Computed properties of Zr2SeS (Imm2)

Zr2SeS was derived from Ti2SeS (Imm2; itself made from TiS by substitution) by replacing Ti by Zr.

VASP relaxed the cell in r2SCAN, with PBE PAW potentials (S, Se, Zr_sv), a 500 eV cutoff, Gaussian smearing of 0.1 eV. A copy was also relaxed with PBEsol (VASP) and the machine-learned potential PET-MAD-S 1.6.

Computing times, on virtual CPUs of a shared Intel Xeon server
Method | k-points | One run
r2SCAN (VASP) | 12×12×12 | 4.5 min on 2 CPUs
PBEsol (VASP) | 12×12×12 | 2.9 min on 1 CPU
LAK (VASP) | 12×12×12 | 11 min on 1 CPU
PET-MAD-S 1.6 | n/a | under 1 s on 1 CPU
One run is the wall time to compute the 4-atom cell from scratch, at fixed geometry with those k-points, plus any analysis of its bands, orbitals and charges, which differs between methods.

The formation energy's elemental references include the S8 molecule. The density of states is a broadened average over interpolated bands, and can be 20% or more from the value at the Fermi level itself.

data_Zr2SeS
_symmetry_space_group_name_H-M 'Imm2'
_symmetry_Int_Tables_number 44
_cell_length_a 3.517
_cell_length_b 7.102
_cell_length_c 6.094
_cell_angle_alpha 90
_cell_angle_beta 90
_cell_angle_gamma 90
loop_
_atom_site_label
_atom_site_fract_x
_atom_site_fract_y
_atom_site_fract_z
S1 0.5 0 0.4973
Zr1 0 0.2453 0.6662
Se1 0 0 0.0037

Method | Formation energy (eV/atom) | Volume per atom (Å³) | Bulk modulus (GPa) | Density of states at E_F (states/eV per atom)
r2SCAN | −1.691 | 19.03 | n/a | 0.08
PBEsol | −1.612 | 18.39 | n/a | 0.10
PET-MAD-S 1.6 | −1.714 | 19.20 | 122 | n/a

It has no band gap in r2SCAN, and the states at the Fermi level are mainly Zr d. The tight-binding model GFN1-xTB disagrees on the density of states at E_F, giving 1.72 states/eV per atom.

At 0 K, PET-MAD-S 1.6 finds no imaginary vibration in a supercell of 32 atoms.